Cs2AgRhF6 (Fm-3m)

The starting structure is a calculated one from the Alexandria database (agm004927538).

The geometry is from HSE06 (VASP, 520 eV cutoff) under symmetry constraints. Values from r2SCAN (VASP), the machine-learned potential PET-MAD-S 1.6 and LAK (VASP) follow a separate relaxation.

Computing times, on virtual CPUs of a shared Intel Xeon server
Method | k-points | One run
HSE06 (VASP) | 2×2×2 | not given
r2SCAN (VASP) | 6×6×6 | not given
LAK (VASP) | 6×6×6 | not given
HLE17 (VASP) | 6×6×6 | not given
DD-r2SCANH (VASP) | 3×3×3 | not given
HSE06+BSE (VASP) | 5×5×5 | not given
PET-MAD-S 1.6 | n/a | under 1 s on 1 CPU
PBEsol+DMFT (w2dynamics) | 8×8×8 | 6.4 min on 8 CPUs
One run is the wall time to compute the 10-atom cell from scratch, at fixed geometry with those k-points, plus any analysis of its bands, orbitals and charges, which differs between methods. One run of DD-r2SCANH (VASP) leaves out the run for its permittivity. Semilocal runs correct the energies, forces and stresses of HSE06 (VASP) for a coarse k-mesh, and a single run's time leaves them out. The time of a method with +BSE in its name includes its semilocal bands and screening, but not the run whose gap it borrows. DMFT's k-points and times are for primitive cells, which can have fewer atoms, and one run covers its bands and all the iterations of its loop.

Optical values are for the mean permittivity over polarisations, from direct transitions, broadened by 0.1 eV or more, and lack excitons, local fields and phonons. They have a k-mesh of their own (10×10×10), which can leave them a few per cent off. For HSE06 they come from its own bands, often on a coarser mesh. The onset of absorption is not the band gap. In tests on known crystals, it was typically 23% too low in PBEsol and 8% too low in r2SCAN, but 9% too high with the hybrid HSE06. In tests on transparent crystals, the index at 589 nm was typically 11% too high in PBEsol and 6% too high in r2SCAN, and 3 or 4% off with the hybrid HSE06. In tests on known crystals, the index and extinction at 193 nm were typically 0.1 off, and at times 0.6. A method whose gap is too narrow can find absorption in a crystal that is really transparent at that wavelength. The HSE06 k-mesh is coarse, which can put its gap about 0.1 eV off.

Property | HSE06 | r2SCAN | PET-MAD-S 1.6 | LAK
Band gap (eV) | 3.72 | 1.90 | n/a | 2.06
Formation energy (eV/atom) | −2.217 | −2.292 | −2.291 | −2.491
Volume per atom (Å³) | 17.86 | 17.28 | 17.38 | 17.64
Onset of strong absorption (10 per μm), in eV | 4.93 | 2.97 | n/a | n/a
Reflectance at 589 nm (%) | 5.8 | 10.6 | n/a | n/a
Refractive index at 589 nm | 1.64 | 1.97 | n/a | n/a
Extinction coefficient at 193 nm | 0.05 | 0.22 | n/a | n/a
Bulk modulus (GPa) | n/a | n/a | 53 | n/a
Harmonic-mean electron mass (m_e) | n/a | 0.978 | n/a | 1.068

In HSE06 the valence edge is mainly Rh d and F p; the conduction edge is mainly Rh d. The hybrid DD-r2SCANH in the program VASP disagrees on the band gap, giving 5.73 eV. PBEsol in the program GPAW disagrees on the extinction coefficient at 193 nm, giving 0.61. Dynamical mean-field theory (PBEsol+DMFT in w2dynamics; U = 4.5 eV and J = 0.67 eV on Rh d; a static U of 12 eV on F p) describes the paramagnet at 600 K. Such results depend on U and J, and a gap is typically 0.6 eV off. The paramagnet is an insulator, whose states are 3% Rh d just below the gap and 79% just above. It has a gap of about 2.3 eV and no large unscreened d moment. Excitons were added by the Bethe-Salpeter equation (HSE06+BSE, in VASP), on r2SCAN bands moved rigidly to the gap of HSE06. In tests, such excitons' binding energies lay 10 to 90% above those of published calculations. The ions are held still. In a polar crystal their screening weakens the real binding, at times severalfold if it is well under 1 eV. In HSE06+BSE, the lowest direct exciton's binding energy is 3.48 eV. The binding energy counts from the smallest direct gap, and that exciton is dark or weak.

At 0 K, PBEsol in the program GPAW finds no imaginary vibration at the zone centre.

Cubic, Fm-3m (No. 225), with a = 8.940 Å
F 24e (0, 0, 0.277)
Rh 4b (0, 0, 1/2)
Ag 4a (0, 0, 0)
Cs 8c (1/4, 1/4, 1/4)

Ag has 6 F at 2.48 Å; Rh has 6 F at 1.99 Å.